Relaxed structures: CsAuSe

Biaxial strain was applied to CsAuSe in the (001) plane. Positive strain is tensile. The atoms and the rest of the lattice relaxed, so that the only stress is the imposed one.

CsAuSe (Cmcm), relaxed in PBE (CP2K):
{"group": "Cmcm", "cell": {"a": 7.383, "b": 8.855, "c": 7.397}, "sites": [["Au", "4a", 0, 0, 0], ["Cs", "4c", 0, 0.3628, 0.75], ["Se", "4c", 0, 0.1841, 0.25]]}

CsAuSe (Cmcm), +0.75% biaxial strain in the (001) plane, relaxed in PBEsol (VASP):
{"group": "Cmcm", "cell": {"a": 7.193, "b": 8.678, "c": 6.861}, "sites": [["Au", "4a", 0, 0, 0], ["Cs", "4c", 0, 0.3657, 0.75], ["Se", "4c", 0, 0.1972, 0.25]]}

CsAuSe (Cmcm), +0.75% biaxial strain in the (001) plane, relaxed in r2SCAN (VASP):
{"group": "Cmcm", "cell": {"a": 7.297, "b": 8.772, "c": 6.981}, "sites": [["Au", "4a", 0, 0, 0], ["Cs", "4c", 0, 0.3677, 0.75], ["Se", "4c", 0, 0.1937, 0.25]]}

CsAuSe (Cmcm), +1.5% biaxial strain in the (001) plane, relaxed in PBEsol (VASP):
{"group": "Cmcm", "cell": {"a": 7.246, "b": 8.743, "c": 6.825}, "sites": [["Au", "4a", 0, 0, 0], ["Cs", "4c", 0, 0.3642, 0.25], ["Se", "4c", 0, 0.1968, 0.75]]}

CsAuSe (Cmcm), +1.5% biaxial strain in the (001) plane, relaxed in r2SCAN (VASP):
{"group": "Cmcm", "cell": {"a": 7.351, "b": 8.838, "c": 6.947}, "sites": [["Au", "4a", 0, 0, 0], ["Cs", "4c", 0, 0.3663, 0.75], ["Se", "4c", 0, 0.1933, 0.25]]}

CsAuSe (Cmcm), +2.25% biaxial strain in the (001) plane, relaxed in PBEsol (VASP):
{"group": "Cmcm", "cell": {"a": 7.3, "b": 8.807, "c": 6.791}, "sites": [["Au", "4a", 0, 0, 0], ["Cs", "4c", 0, 0.3627, 0.25], ["Se", "4c", 0, 0.1963, 0.75]]}

CsAuSe (Cmcm), +2.25% biaxial strain in the (001) plane, relaxed in r2SCAN (VASP):
{"group": "Cmcm", "cell": {"a": 7.406, "b": 8.903, "c": 6.915}, "sites": [["Au", "4a", 0, 0, 0], ["Cs", "4c", 0, 0.3648, 0.25], ["Se", "4c", 0, 0.1928, 0.75]]}

CsAuSe (Cmcm), +2.25% biaxial strain in the (001) plane, relaxed in PBE (CP2K):
{"group": "Cmcm", "cell": {"a": 7.547, "b": 9.081, "c": 7.275}, "sites": [["Au", "4a", 0, 0, 0], ["Cs", "4c", 0, 0.3562, 0.75], ["Se", "4c", 0, 0.1832, 0.25]]}

CsAuSe (Cmcm), +2.25% biaxial strain in the (001) plane, other dimensions held, relaxed in PBEsol (VASP):
{"group": "Cmcm", "cell": {"a": 7.3, "b": 8.807, "c": 6.9}, "sites": [["Au", "4a", 0, 0, 0], ["Cs", "4c", 0, 0.3613, 0.25], ["Se", "4c", 0, 0.1933, 0.75]]}

CsAuSe (Cmcm), +2.25% biaxial strain in the (001) plane, other dimensions held, relaxed in r2SCAN (VASP):
{"group": "Cmcm", "cell": {"a": 7.406, "b": 8.903, "c": 7.02}, "sites": [["Au", "4a", 0, 0, 0], ["Cs", "4c", 0, 0.3637, 0.25], ["Se", "4c", 0, 0.1899, 0.75]]}
